Relaxed structures: SrS3

The amount of Lu in SrS3 was varied, by putting it in place of one Sr atom in cells of 32 and 16 atoms. In each cell the atoms and the lattice relaxed.

SrS3 (Aea2), relaxed in r2SCAN+rVV10 (our DFT code):
{"group": "Aea2", "cell": {"a": 6.829, "b": 8.116, "c": 7.09}, "sites": [["S", "4a", 0, 0, 0.4644], ["S", "8b", 0.1395, 0.1673, 0.6414], ["Sr", "4a", 0, 0, 0.0008]]}

SrS3 (Aea2), relaxed in r2SCANh (VASP):
{"group": "Aea2", "cell": {"a": 6.915, "b": 8.124, "c": 7.159}, "sites": [["S", "4a", 0, 0, 0.4663], ["S", "8b", 0.139, 0.1646, 0.64], ["Sr", "4a", 0, 0, 0.0016]]}

Lu substituting for Sr in SrS3 (Aea2), 12.5% Lu, relaxed in r2SCAN (our DFT code):
32
Lattice="-7.0012 -0.0161 -7.0243 7.0012 0.0161 -7.0243 6.9837 -7.9389 0" pbc="T T T"
Sr 3.492 -3.969 -14.027
S 3.492 -3.969 -10.78
S 0 0 -10.719
Sr 10.237 -7.777 -10.524
Sr 0.179 -4.044 -10.529
Sr 6.805 -3.894 -10.529
Sr -3.254 -0.162 -10.524
S 4.409 -5.331 -9.516
S 2.575 -2.608 -9.516
S 7.805 -6.44 -9.41
S -0.822 -1.498 -9.41
S 7.308 -4.007 -7.356
S -0.324 -3.932 -7.356
S 3.73 -7.939 -7.274
S 3.254 0 -7.274
Sr 3.492 -3.969 -6.981
Sr 0 0 -6.912
S 2.321 -6.748 -6.296
S 4.662 -1.191 -6.296
S -0.908 -5.677 -6.072
S 6.116 -5.146 -6.096
S 0.867 -2.792 -6.096
S 7.891 -2.261 -6.072
S 9.491 -6.618 -5.864
S -2.508 -1.321 -5.864
S 3.492 -3.969 -3.81
S 0 0 -3.739
S 4.557 -5.253 -2.579
S 2.427 -2.685 -2.579
S 8.104 -6.816 -2.392
S -1.12 -1.123 -2.392
Lu 0 0 -0.111

Lu substituting for Sr in SrS3 (Aea2), 12.5% Lu, relaxed in PBEsol (our DFT code):
32
Lattice="-6.8962 -0.0292 -6.9026 6.8962 0.0292 -6.9026 6.8637 -7.7781 0" pbc="T T T"
Sr 3.432 -3.889 -13.765
S 3.432 -3.889 -10.605
S 0 0 -10.554
Sr 0.233 -4.016 -10.367
Sr 6.631 -3.762 -10.367
Sr 10.042 -7.544 -10.35
Sr -3.178 -0.234 -10.35
S 4.329 -5.269 -9.344
S 2.535 -2.509 -9.344
S 7.634 -6.249 -9.218
S -0.77 -1.529 -9.218
S 7.207 -3.952 -7.278
S -0.343 -3.826 -7.278
S 10.047 -7.746 -7.163
S -3.184 -0.032 -7.163
Sr 3.432 -3.889 -6.879
Sr 0 0 -6.791
S 2.264 -6.597 -6.212
S 4.599 -1.181 -6.212
S -0.901 -5.557 -5.952
S 6.001 -5.053 -5.989
S 0.863 -2.725 -5.989
S 7.764 -2.221 -5.952
S 9.32 -6.46 -5.704
S -2.456 -1.318 -5.704
S 3.432 -3.889 -3.736
S 0 0 -3.712
S 4.534 -5.14 -2.496
S 2.33 -2.638 -2.496
S 8.025 -6.711 -2.346
S -1.161 -1.067 -2.346
Lu 0 0 -0.113

Lu substituting for Sr in SrS3 (Aea2), 12.5% Lu, relaxed in r2SCAN+rVV10 (our DFT code):
32
Lattice="-6.9152 -0.0189 -6.9683 6.9152 0.0189 -6.9683 6.8947 -7.9124 0" pbc="T T T"
Sr 3.447 -3.956 -13.912
S 3.447 -3.956 -10.702
S 0 0 -10.653
Sr 0.19 -4.035 -10.456
Sr 6.705 -3.877 -10.456
Sr 10.126 -7.739 -10.446
Sr -3.231 -0.173 -10.446
S 4.343 -5.333 -9.439
S 2.552 -2.579 -9.439
S 7.703 -6.407 -9.341
S -0.808 -1.505 -9.341
S 7.194 -4.004 -7.304
S -0.3 -3.908 -7.304
S 10.108 -7.897 -7.226
S -3.213 -0.016 -7.226
Sr 3.447 -3.956 -6.933
Sr 0 0 -6.869
S 2.299 -6.714 -6.24
S 4.596 -1.198 -6.24
S -0.899 -5.649 -6.011
S 6.024 -5.154 -6.034
S 0.871 -2.759 -6.034
S 7.793 -2.263 -6.011
S 9.367 -6.577 -5.81
S -2.472 -1.336 -5.81
S 3.447 -3.956 -3.779
S 0 0 -3.719
S 4.512 -5.239 -2.544
S 2.382 -2.673 -2.544
S 7.997 -6.777 -2.366
S -1.102 -1.135 -2.366
Lu 0 0 -0.096

Lu substituting for Sr in SrS3 (Aea2), 12.5% Lu, relaxed in PBEsol+D3(BJ) (SIESTA):
32
Lattice="-6.7947 -0.0422 -6.8208 6.7947 0.0422 -6.8208 6.7475 -7.6491 0" pbc="T T T"
Sr 3.374 -3.825 -13.607
S 3.374 -3.825 -10.5
S 0 0 -10.47
Sr 0.268 -3.994 -10.277
Sr 6.479 -3.655 -10.277
S 4.261 -5.239 -9.235
S 2.486 -2.41 -9.235
S 7.5 -6.089 -9.092
S -0.753 -1.56 -9.092
S 7.065 -3.908 -7.225
S -0.318 -3.741 -7.225
S 9.877 -7.577 -7.092
S -3.129 -0.073 -7.092
Sr 3.374 -3.825 -6.839
Sr 0 0 -6.728
S 2.212 -6.462 -6.138
S 4.536 -1.187 -6.138
S 5.851 -4.999 -5.895
S 0.896 -2.65 -5.895
S -0.916 -5.474 -5.849
S 7.663 -2.175 -5.849
S 9.145 -6.308 -5.587
S -2.398 -1.341 -5.587
S 3.374 -3.825 -3.695
S 0 0 -3.694
Sr 3.096 -7.396 -3.426
Sr 3.652 -0.253 -3.426
S 4.52 -5.055 -2.434
S 2.228 -2.594 -2.434
S 7.929 -6.595 -2.301
S -1.182 -1.054 -2.301
Lu 0 0 -0.101

Lu substituting for Sr in SrS3 (Aea2), 25% Lu, spin-polarized, relaxed in r2SCAN (our DFT code):
16
Lattice="0 0 6.9848 -0.0206 -8.0801 0 6.7735 -4.0217 -3.4924" pbc="T T T"
S 5.814 -9.874 -2.509
S 3.568 -8.111 -0.314
Sr 3.209 -3.986 0.008
S 2.312 -6.899 0.818
S 4.411 -9.477 0.98
S 0.939 -2.228 0.983
S 5.792 -5.302 1.156
S 3.184 -3.991 3.179
S 0 0 3.331
Sr -0.01 -4.04 3.428
Sr 3.544 -8.115 3.501
S 4.441 -5.202 4.311
S 2.342 -2.625 4.473
S 0.961 -6.8 4.648
S -0.01 -4.04 6.949
Lu 0 0 6.911

Lu substituting for Sr in SrS3 (Aea2), 25% Lu, spin-polarized, relaxed in PBEsol (our DFT code):
16
Lattice="0 0 6.8489 -0.0376 -8.0025 0 6.5934 -3.9685 -3.4244" pbc="T T T"
S 5.674 -9.73 -2.425
S 3.42 -8.057 -0.326
Sr 3.134 -3.968 -0.01
S 2.223 -6.792 0.821
S 4.26 -9.421 0.976
S 0.882 -2.241 1
S 5.657 -5.272 1.135
S 3.135 -3.914 3.099
S 0 0 3.214
Sr 3.422 -8.003 3.414
Sr -0.019 -4.001 3.4
S 4.333 -5.178 4.245
S 2.296 -2.55 4.4
S 0.899 -6.699 4.559
S -0.019 -4.001 6.744
Lu 0 0 6.793

Lu substituting for Sr in SrS3 (Aea2), 25% Lu, spin-polarized, relaxed in r2SCAN+rVV10 (our DFT code):
16
Lattice="0 0 6.9133 -0.0189 -8.0568 0 6.7018 -4.0114 -3.4566" pbc="T T T"
S 5.742 -9.843 -2.474
S 3.516 -8.095 -0.318
Sr 3.191 -3.987 0.003
S 2.29 -6.86 0.824
S 4.363 -9.459 0.975
S 0.941 -2.225 0.983
S 5.743 -5.31 1.143
S 3.167 -3.973 3.139
S 0 0 3.28
Sr -0.009 -4.028 3.378
Sr 3.492 -8.081 3.46
S 4.393 -5.208 4.281
S 2.32 -2.61 4.432
S 0.94 -6.759 4.599
S -0.009 -4.028 6.867
Lu 0 0 6.85

Lu substituting for Sr in SrS3 (Aea2), 25% Lu, spin-polarized, relaxed in r2SCANh (VASP):
16
Lattice="0 0 6.9861 -0.0173 -8.0726 0 6.7717 -4.0208 -3.493" pbc="T T T"
S 5.798 -9.862 -2.515
S 3.558 -8.103 -0.311
Sr 3.22 -3.981 0.011
S 2.324 -6.893 0.819
S 4.412 -9.449 0.975
S 0.956 -2.231 0.978
S 5.802 -5.3 1.152
S 3.197 -3.991 3.182
S 0 0 3.343
Sr -0.009 -4.036 3.397
Sr 3.535 -8.112 3.504
S 4.43 -5.201 4.312
S 2.342 -2.644 4.468
S 0.953 -6.793 4.645
Lu 0 0 6.919
S -0.009 -4.036 6.981

Lu substituting for Sr in SrS3 (Aea2), 25% Lu, spin-polarized, relaxed in PBEsol+D3(BJ) (SIESTA):
16
Lattice="0 0 6.7388 -0.031 -7.9623 0 6.4518 -3.9536 -3.3694" pbc="T T T"
S 5.52 -9.684 -2.363
S 3.277 -8.038 -0.339
Sr 3.109 -3.972 -0.029
S 2.162 -6.7 0.844
S 4.171 -9.392 0.969
S 0.901 -2.232 1.006
S 5.559 -5.308 1.134
S 3.144 -3.877 3.031
S 0 0 3.134
Sr 3.311 -7.944 3.34
Sr -0.015 -3.981 3.305
S 4.259 -5.216 4.214
S 2.249 -2.524 4.339
S 0.861 -6.607 4.503
S -0.015 -3.981 6.594
Lu 0 0 6.699
